Relaxed structures: MnPd9Ga2

One point defect at a time was put into MnPd9Ga2: Mn-on-Pd antisite (site 2 of 4); Pd vacancy (site 3 of 4). The perfect cell has 48 atoms. Its lattice was held, and the atoms relaxed.

MnPd9Ga2 (P4/mmm), spin-polarized, not the ground state, relaxed in r2SCAN:
{"group": "P4/mmm", "cell": {"a": 3.916, "c": 11.499}, "sites": [["Ga", "2g", 0, 0, 0.3357], ["Mn", "1a", 0, 0, 0], ["Pd", "1c", 0.5, 0.5, 0], ["Pd", "2e", 0, 0.5, 0.5], ["Pd", "2h", 0.5, 0.5, 0.3335], ["Pd", "4i", 0, 0.5, 0.1685]]}

MnPd9Ga2 (P4/mmm), spin-polarized, not the ground state, relaxed in PBEsol:
{"group": "P4/mmm", "cell": {"a": 3.88, "c": 11.413}, "sites": [["Ga", "2g", 0, 0, 0.3348], ["Mn", "1a", 0, 0, 0], ["Pd", "1c", 0.5, 0.5, 0], ["Pd", "2e", 0, 0.5, 0.5], ["Pd", "2h", 0.5, 0.5, 0.3325], ["Pd", "4i", 0, 0.5, 0.1663]]}

A neutral Mn-on-Pd antisite (site 2 of 4) in MnPd9Ga2 (P4/mmm), 48-atom cell, spin-polarized, not the ground state, relaxed in r2SCAN:
{"group": "Immm", "cell": {"a": 7.832, "b": 7.832, "c": 22.998}, "sites": [["Ga", "8m", 0.2399, 0.5, 0.4143], ["Ga", "8m", 0.2473, 0.5, 0.0816], ["Mn", "2a", 0, 0, 0], ["Mn", "8m", 0.2499, 0.5, 0.2495], ["Pd", "2b", 0, 0.5, 0.5], ["Pd", "2c", 0, 0, 0.5], ["Pd", "2d", 0, 0.5, 0], ["Pd", "4i", 0, 0, 0.1687], ["Pd", "4i", 0, 0, 0.3336], ["Pd", "4j", 0, 0.5, 0.163], ["Pd", "4j", 0, 0.5, 0.3347], ["Pd", "8l", 0, 0.2349, 0.0824], ["Pd", "8l", 0, 0.2463, 0.4172], ["Pd", "8l", 0, 0.2534, 0.2502], ["Pd", "8n", 0.2478, 0.2422, 0], ["Pd", "16o", 0.2493, 0.2511, 0.1654]]}

A neutral Mn-on-Pd antisite (site 2 of 4) in MnPd9Ga2 (P4/mmm), 48-atom cell, spin-polarized, not the ground state, relaxed in PBEsol:
{"group": "Immm", "cell": {"a": 7.76, "b": 7.76, "c": 22.827}, "sites": [["Ga", "8m", 0.2414, 0.5, 0.4144], ["Ga", "8m", 0.2474, 0.5, 0.0819], ["Mn", "2a", 0, 0, 0], ["Mn", "8m", 0.2499, 0.5, 0.2496], ["Pd", "2b", 0, 0.5, 0.5], ["Pd", "2c", 0, 0, 0.5], ["Pd", "2d", 0, 0.5, 0], ["Pd", "4i", 0, 0, 0.1693], ["Pd", "4i", 0, 0, 0.3327], ["Pd", "4j", 0, 0.5, 0.1644], ["Pd", "4j", 0, 0.5, 0.3335], ["Pd", "8l", 0, 0.236, 0.0828], ["Pd", "8l", 0, 0.2469, 0.4167], ["Pd", "8l", 0, 0.2529, 0.2501], ["Pd", "8n", 0.2476, 0.2421, 0], ["Pd", "16o", 0.2494, 0.2509, 0.1665]]}

A neutral Pd vacancy (site 3 of 4) in MnPd9Ga2 (P4/mmm), 48-atom cell, spin-polarized, not the ground state, relaxed in r2SCAN:
{"group": "I4mm", "cell": {"a": 7.832, "c": 22.998}, "sites": [["Ga", "8c", 0.248, 0.248, 0.9175], ["Ga", "8c", 0.2481, 0.2481, 0.582], ["Mn", "8c", 0.2484, 0.2484, 0.2508], ["Pd", "2a", 0, 0, 0.0834], ["Pd", "2a", 0, 0, 0.2513], ["Pd", "2a", 0, 0, 0.5816], ["Pd", "2a", 0, 0, 0.75], ["Pd", "2a", 0, 0, 0.9169], ["Pd", "4b", 0, 0.5, 0.0821], ["Pd", "4b", 0, 0.5, 0.2513], ["Pd", "4b", 0, 0.5, 0.4164], ["Pd", "8d", 0, 0.2437, 0.3388], ["Pd", "8d", 0, 0.2451, 0.4953], ["Pd", "8d", 0, 0.2504, 0.6658], ["Pd", "8d", 0, 0.2506, 0.1657], ["Pd", "8d", 0, 0.2507, 0.8342], ["Pd", "8d", 0, 0.2508, 0.0002]]}

A neutral Pd vacancy (site 3 of 4) in MnPd9Ga2 (P4/mmm), 48-atom cell, spin-polarized, not the ground state, relaxed in PBEsol:
{"group": "I4mm", "cell": {"a": 7.76, "c": 22.827}, "sites": [["Ga", "8c", 0.2483, 0.2483, 0.5822], ["Ga", "8c", 0.2497, 0.2497, 0.9172], ["Mn", "8c", 0.2485, 0.2485, 0.2507], ["Pd", "2a", 0, 0, 0.0837], ["Pd", "2a", 0, 0, 0.251], ["Pd", "2a", 0, 0, 0.5824], ["Pd", "2a", 0, 0, 0.7501], ["Pd", "2a", 0, 0, 0.9165], ["Pd", "4b", 0, 0.5, 0.0829], ["Pd", "4b", 0, 0.5, 0.251], ["Pd", "4b", 0, 0.5, 0.416], ["Pd", "8d", 0, 0.2449, 0.3368], ["Pd", "8d", 0, 0.2457, 0.4961], ["Pd", "8d", 0, 0.2504, 0.667], ["Pd", "8d", 0, 0.2504, 0.1667], ["Pd", "8d", 0, 0.2505, 0.8333], ["Pd", "8d", 0, 0.2508, 0]]}
